Relaxed structures: NbCoGe

Films of NbCoGe were cut with (001) or (100) faces. Each has the bulk's composition, and bare surfaces. The in-plane lattice was held at the bulk's, and all atoms relaxed.

The (001) surface of NbCoGe (Pnma), 10.6 Å film, relaxed in r2SCAN:
18
Lattice="6.3136 0 0 0 3.7304 0 0 0 22.6875" pbc="T T F"
Nb 0.022 0.933 6.762
Ge 4.412 2.798 6.773
Co 2.132 2.798 7.402
Co 4.072 0.933 8.197
Ge 1.766 0.933 8.687
Nb 6.136 2.798 8.991
Nb 3.049 2.798 10.078
Ge 4.887 0.933 10.491
Co 0.887 0.933 10.899
Co 5.426 2.798 11.788
Ge 1.427 2.798 12.197
Nb 3.264 0.933 12.61
Nb 0.178 0.933 13.697
Ge 4.547 2.798 14.001
Co 2.241 2.798 14.49
Co 4.181 0.933 15.286
Ge 1.902 0.933 15.914
Nb 6.291 2.798 15.926

The (001) surface of NbCoGe (Pnma), 10.6 Å film, relaxed in PBEsol:
18
Lattice="6.2704 0 0 0 3.7142 0 0 0 22.6875" pbc="T T F"
Nb 0.059 0.929 6.776
Ge 4.377 2.786 6.78
Co 2.083 2.786 7.391
Co 4.063 0.929 8.207
Ge 1.764 0.929 8.709
Nb 6.092 2.786 8.998
Nb 3.024 2.786 10.092
Ge 4.855 0.929 10.484
Co 0.892 0.929 10.906
Co 5.378 2.786 11.781
Ge 1.416 2.786 12.204
Nb 3.246 0.929 12.595
Nb 0.179 0.929 13.69
Ge 4.507 2.786 13.979
Co 2.207 2.786 14.481
Co 4.187 0.929 15.297
Ge 1.893 0.929 15.907
Nb 6.212 2.786 15.911

The (100) surface of NbCoGe (Pnma), 9.4 Å film, relaxed in r2SCAN:
18
Lattice="3.7304 0 0 0 7.0993 0 0 0 22.1714" pbc="T T F"
Ge 0.933 2.967 6.439
Co 2.798 4.031 7.279
Nb 2.798 1.479 7.753
Nb 0.933 5.611 8
Co 0.933 3.096 8.849
Ge 0.933 0.751 9.513
Ge 2.798 4.423 9.507
Co 2.798 6.659 10.255
Nb 2.798 2.178 10.9
Nb 0.933 4.921 11.272
Co 0.933 0.44 11.917
Ge 0.933 2.676 12.664
Ge 2.798 6.349 12.658
Co 2.798 4.004 13.323
Nb 2.798 1.488 14.172
Nb 0.933 5.62 14.418
Co 0.933 3.069 14.893
Ge 2.798 4.132 15.732

The (100) surface of NbCoGe (Pnma), 9.4 Å film, relaxed in PBEsol:
18
Lattice="3.7142 0 0 0 7.0775 0 0 0 22.1714" pbc="T T F"
Ge 0.929 2.931 6.469
Co 2.786 4.014 7.289
Nb 2.786 1.443 7.78
Nb 0.929 5.62 8.03
Co 0.929 3.089 8.87
Ge 0.929 0.765 9.533
Ge 2.786 4.412 9.512
Co 2.786 6.64 10.249
Nb 2.786 2.18 10.901
Nb 0.929 4.898 11.271
Co 0.929 0.438 11.922
Ge 2.786 6.312 12.638
Ge 0.929 2.666 12.659
Co 2.786 3.988 13.301
Nb 2.786 1.457 14.141
Nb 0.929 5.634 14.392
Co 0.929 3.063 14.883
Ge 2.786 4.146 15.703
